Relaxed structures: W2Mo2S7Se

In W2Mo2S7Se, one S atom in 28 (site 2 of 7) was replaced by P, Sb or Te. All runs used one cell of 48 atoms, in which the atoms and the lattice relaxed.

W2Mo2S7Se (P3m1), relaxed in PBE+D3(BJ) (GPAW):
{"group": "P3m1", "cell": {"a": 3.165, "c": 24.373}, "sites": [["Mo", "1a", 0, 0, 0.6262], ["Mo", "1c", "2/3", "1/3", 0.3798], ["S", "1a", 0, 0, 0.4433], ["S", "1a", 0, 0, 0.8095], ["S", "1a", 0, 0, 0.9385], ["S", "1c", "2/3", "1/3", 0.058], ["S", "1c", "2/3", "1/3", 0.187], ["S", "1c", "2/3", "1/3", 0.5621], ["S", "1c", "2/3", "1/3", 0.6902], ["Se", "1a", 0, 0, 0.309], ["W", "1a", 0, 0, 0.1225], ["W", "1c", "2/3", "1/3", 0.874]]}

P substituting for S (site 2 of 7) in W2Mo2S7Se (P3m1), 1 in 28, relaxed in PBE+D3(BJ) (GPAW):
{"group": "P3m1", "cell": {"a": 6.344, "c": 24.161}, "sites": [["Mo", "1a", 0, 0, 0.3731], ["Mo", "1b", "1/3", "2/3", 0.6202], ["Mo", "3d", 0, 0.5, 0.3731], ["Mo", "3d", 0.3333, 0.1667, 0.6202], ["P", "1a", 0, 0, 0.059], ["S", "1a", 0, 0, 0.1895], ["S", "1a", 0, 0, 0.5563], ["S", "1b", "1/3", "2/3", 0.3087], ["S", "1b", "1/3", "2/3", 0.4375], ["S", "1b", "1/3", "2/3", 0.8148], ["S", "1b", "1/3", "2/3", 0.9444], ["S", "3d", 0.0026, 0.5013, 0.1893], ["S", "3d", 0.3316, 0.1658, 0.9445], ["S", "3d", 0.3333, 0.1666, 0.4375], ["S", "3d", 0.3334, 0.1667, 0.3086], ["S", "3d", 0.3338, 0.1669, 0.8146], ["S", "3d", 0.5, 0, 0.5563], ["S", "3d", 0.5004, 0.0007, 0.0603], ["Se", "1a", 0, 0, 0.6916], ["Se", "3d", 0, 0.5, 0.6916], ["W", "1a", 0, 0, 0.8793], ["W", "1b", "1/3", "2/3", 0.1244], ["W", "3d", 0.3325, 0.1662, 0.1246], ["W", "3d", 0.5002, 0.0003, 0.8797]]}

Sb substituting for S (site 2 of 7) in W2Mo2S7Se (P3m1), 1 in 28, spin-polarized, relaxed in PBE+D3(BJ) (GPAW):
{"group": "P3m1", "cell": {"a": 6.343, "c": 24.572}, "sites": [["Mo", "1a", 0, 0, 0.3753], ["Mo", "1b", "1/3", "2/3", 0.6188], ["Mo", "3d", 0.3333, 0.1667, 0.6188], ["Mo", "3d", 0.5, 0, 0.3753], ["S", "1a", 0, 0, 0.1943], ["S", "1a", 0, 0, 0.5559], ["S", "1b", "1/3", "2/3", 0.312], ["S", "1b", "1/3", "2/3", 0.4387], ["S", "1b", "1/3", "2/3", 0.8098], ["S", "1b", "1/3", "2/3", 0.938], ["S", "3d", 0, 0.5, 0.5559], ["S", "3d", 0.0006, 0.5003, 0.0675], ["S", "3d", 0.0014, 0.5007, 0.1952], ["S", "3d", 0.3328, 0.1664, 0.8099], ["S", "3d", 0.3333, 0.1666, 0.4387], ["S", "3d", 0.3334, 0.1667, 0.312], ["S", "3d", 0.335, 0.1675, 0.9376], ["Sb", "1a", 0, 0, 0.0476], ["Se", "1a", 0, 0, 0.6889], ["Se", "3d", 0.5, 0, 0.6889], ["W", "1a", 0, 0, 0.874], ["W", "1b", "1/3", "2/3", 0.131], ["W", "3d", 0.0003, 0.5002, 0.8736], ["W", "3d", 0.3335, 0.1668, 0.1317]]}

Te substituting for S (site 2 of 7) in W2Mo2S7Se (P3m1), 1 in 28, relaxed in PBE+D3(BJ) (GPAW):
{"group": "P3m1", "cell": {"a": 6.348, "c": 24.597}, "sites": [["Mo", "1a", 0, 0, 0.3753], ["Mo", "1b", "1/3", "2/3", 0.6193], ["Mo", "3d", 0.3333, 0.1667, 0.6193], ["Mo", "3d", 0.5, 0, 0.3753], ["S", "1a", 0, 0, 0.1925], ["S", "1a", 0, 0, 0.5565], ["S", "1b", "1/3", "2/3", 0.3121], ["S", "1b", "1/3", "2/3", 0.4387], ["S", "1b", "1/3", "2/3", 0.8101], ["S", "1b", "1/3", "2/3", 0.9381], ["S", "3d", 0, 0.5, 0.5565], ["S", "3d", 0.0018, 0.5009, 0.1944], ["S", "3d", 0.3329, 0.1664, 0.8102], ["S", "3d", 0.3332, 0.1666, 0.312], ["S", "3d", 0.3333, 0.1667, 0.4387], ["S", "3d", 0.3353, 0.1677, 0.9377], ["S", "3d", 0.5001, 0.0002, 0.0664], ["Se", "1a", 0, 0, 0.6893], ["Se", "3d", 0.5, 0, 0.6893], ["Te", "1a", 0, 0, 0.0511], ["W", "1a", 0, 0, 0.8742], ["W", "1b", "1/3", "2/3", 0.1301], ["W", "3d", 0.0005, 0.5002, 0.8739], ["W", "3d", 0.338, 0.169, 0.1305]]}
